CaMgGeSiN4 (I-4)

This crystal was modelled from Ca2GeSiN4 (I-4) by making a 1 + 1 superlattice of Ca and Mg (110) planes.

How was it computed?
HSE06: hybrid DFT (VASP), gave the structure
r2SCAN: meta-GGA DFT (VASP), relaxed for itself
RPA@r2SCAN: random-phase approximation (VASP), at the HSE06 geometry
PET-OMat-S: machine-learned potential, relaxed for itself

Computing times, on virtual CPUs of a shared AMD EPYC server
Method | k-points | One run
HSE06 (VASP) | 4×4×4 | 8.2 min on 16 CPUs
r2SCAN (VASP) | 6×6×6 | 3 min on 1 CPU
revTPSS (VASP) | 6×6×6 | 4 min on 1 CPU
DD-r2SCANH (VASP) | 4×4×4 | 4.9 min on 16 CPUs
RPA@r2SCAN (VASP) | n/a | 27 min on 16 CPUs
HSE06+BSE (VASP) | 7×7×7 | 19 min on 16 CPUs
PET-OMat-S | n/a | under 1 s on 1 CPU
One run is the wall time to compute the 8-atom cell from scratch, at fixed geometry with those k-points, plus any analysis of its bands, orbitals and charges, which differs between methods. One run of DD-r2SCANH (VASP) leaves out the run for its permittivity. Semilocal runs correct the energies, forces and stresses of HSE06 (VASP) for a coarse k-mesh, and a single run's time leaves them out. The time of a method with +BSE in its name includes its semilocal bands and screening, but not the run whose gap it borrows. The RPA's time for a cell covers about twenty starts of its program, on the primitive cell and several k-meshes, which count as one run.

The RPA's numerical error is about 5 meV per atom in a crystal with a clear gap and 15 in one without, or at times three times that, so it doesn't resolve smaller differences. The HSE06 k-mesh is coarse, which can put its gap about 0.05 eV off.

Where are the atoms?
The crystal is tetragonal, I-4 (No. 82), with a = 5.053 Å, c = 7.363 Å. Its sites are N 8g (0.178, 0.275, 0.381); Si 2c (0, 1/2, 1/4); Mg 2a (0, 0, 0); Ca 2d (1/2, 0, 1/4); Ge 2b (0, 0, 1/2). Ca has 4 N at 2.35 Å; Mg has 4 N at 2.17 Å; Si has 4 N at 1.74 Å.

What does the calculation predict?
Band gap (eV): HSE06 gives 4.38, r2SCAN gives 3.52
Formation energy (eV/atom): HSE06 gives −0.949, r2SCAN gives −1.065, RPA@r2SCAN gives −0.970, PET-OMat-S gives −0.907
Volume per atom (Å³): HSE06 gives 11.75, r2SCAN gives 11.78, PET-OMat-S gives 12.16
Bulk modulus (GPa): PET-OMat-S gives 126
Harmonic-mean electron mass (m_e): HSE06 gives 0.305, r2SCAN gives 0.309

In HSE06 the valence edge is mainly N p. Excitons were added by the Bethe-Salpeter equation (HSE06+BSE, in VASP), on PBEsol bands moved rigidly to the gap of HSE06. The equation's k-mesh and limited bands can put its refractive index 5% off, or 10% near the absorption edge. HSE06's gap is often 1 to 3 eV too narrow in a wide-gap crystal, and about 1 eV in a thin film, which puts the excitons too low by as much, and an index up to 15% too high. In HSE06+BSE, the mean refractive index at 589 nm is 2.34.

What is known of its stability?
At 0 K, PET-OMat-S finds no imaginary vibration in a supercell of 64 atoms.